Computed properties of TmSc (P-6m2)

This crystal was modelled from TmLa (P-6m2; itself made from Tm by substitution) by replacing La by Sc.

Structure relaxed by PBE in the program VASP. Relaxed separately: the machine-learned potential MACE-MPA-0.

Computing times, on virtual CPUs of a shared server
Method | k-points | One run
PBE (VASP) | 11×11×6 | 2.8 min on 4 CPUs
MACE-MPA-0 | n/a | under 1 s on 1 CPU
One run is the wall time to compute the 2-atom cell from scratch, at fixed geometry with those k-points, plus any analysis of its bands, orbitals and charges, which differs between methods.

The density of states is a broadened average over interpolated bands, and can be 20% or more from the value at the Fermi level itself. PBE: Without U the 4f levels lie too near the Fermi level. The Fermi velocity is from interpolated bands, which at times puts it 10 to 20% too low. The spins were started parallel, and another order may lie lower.

The crystal is hexagonal, P-6m2 (No. 187), with a = 3.433 Å, c = 5.506 Å. Its sites are Sc 1b (0, 0, 1/2); Tm 1e (2/3, 1/3, 0).

Property | Method and value
Formation energy (eV/atom) | PBE gives 0.051, MACE-MPA-0 gives 0.026
Spin moment per atom (μB) | PBE gives 0.26
Volume per atom (Å³) | PBE gives 28.10, MACE-MPA-0 gives 27.32
Bulk modulus (GPa) | MACE-MPA-0 gives 44
Density of states at E_F (states/eV per atom) | PBE gives 3.79
Mean Fermi velocity (10⁵ m/s) | PBE gives 0.7

It has no band gap in PBE, and the states at the Fermi level are mainly Tm f.

At 0 K, MACE-MPA-0 finds no imaginary vibration in a supercell of 64 atoms. In PBE it is unstable against its elements.